Relaxed structures: HfZr3O8

In HfZr3O8, every Hf atom was replaced by Ti or Ge. Each began in the structure of HfZr3O8, and the atoms and the lattice relaxed within its symmetry.

TiZr3O8 (Amm2), held on the lattice of HfZr3O8, relaxed in PBE (Quantum ESPRESSO):
{"group": "Amm2", "cell": {"a": 3.617, "b": 7.232, "c": 10.544}, "sites": [["O", "2b", 0.5, 0, 0.1549], ["O", "2b", 0.5, 0, 0.4195], ["O", "2b", 0.5, 0, 0.6593], ["O", "2b", 0.5, 0, 0.9053], ["O", "4d", 0, 0.2376, 0.5872], ["O", "4d", 0, 0.248, 0.3427], ["Ti", "2a", 0, 0, 0.5014], ["Zr", "2a", 0, 0, 0.9993], ["Zr", "4e", 0.5, 0.2465, 0.7502]]}
